Ti3HfNb2GeSi2 (Amm2)

Ti3HfNb2GeSi2 was derived from Ti3Nb3GeSi2 (P-62m) by replacing 33.3% of the Nb by Ta in an ordered pattern, then replacing Ta by Hf.

The geometry is from r2SCAN (our DFT code, 500 eV cutoff) under symmetry constraints. Single-point runs followed with the hybrid HSE06 (our DFT code). Values from PBEsol (our DFT code) and the machine-learned potential PET-MAD-S 1.6 follow a separate relaxation.

Computing times, on virtual CPUs of a shared AMD EPYC server
Method | k-points | One run
r2SCAN (our DFT code) | 5×5×9 | 70 s on 1 CPU
r2SCAN (VASP) | 5×5×9 | not given
PBEsol (our DFT code) | 5×5×9 | 54 s on 1 CPU
LAK (VASP) | 5×5×9 | not given
mTASK (VASP) | 5×5×9 | not given
HSE06 (our DFT code) | 5×5×9 | 82 s on 6 CPUs
HSE03 (our DFT code) | 5×5×9 | 71 s on 6 CPUs
PET-MAD-S 1.6 | n/a | under 1 s on 1 CPU
One run is the wall time to compute the 9-atom cell from scratch, at fixed geometry with those k-points, plus any analysis of its bands, orbitals and charges, which differs between methods.

HSE06 tends to make a metal's bands too wide and its moments too large, so a GGA is often nearer to measurement. The density of states is a broadened average over interpolated bands, and can be 20% or more from the value at the Fermi level itself.

data_Ti3HfNb2GeSi2
_symmetry_space_group_name_H-M 'Amm2'
_symmetry_Int_Tables_number 38
_cell_length_a 3.598
_cell_length_b 11.939
_cell_length_c 6.883
_cell_angle_alpha 90
_cell_angle_beta 90
_cell_angle_gamma 90
loop_
_atom_site_label
_atom_site_fract_x
_atom_site_fract_y
_atom_site_fract_z
Si1 0 0.1685 0.4986
Ti1 0 0 0.2557
Ti2 0 0.3709 0.3719
Ge1 0.5 0 0.0023
Hf1 0.5 0 0.5885
Nb1 0.5 0.2066 0.2062

At 0 K, PET-MAD-S 1.6 finds no imaginary vibration in a supercell of 72 atoms.

Method | Formation energy (eV/atom) | Volume per atom (Å³) | Bulk modulus (GPa) | Density of states at E_F (states/eV per atom)
r2SCAN | −0.729 | 16.42 | n/a | 0.37
HSE06 | n/a | n/a | n/a | 0.24
PBEsol | −0.730 | 16.08 | n/a | 0.43
PET-MAD-S 1.6 | −0.718 | 16.45 | 153 | n/a

It has no band gap in r2SCAN, and the states at the Fermi level are mainly Ti d and Nb d. It has none in HSE06 or HSE03 either.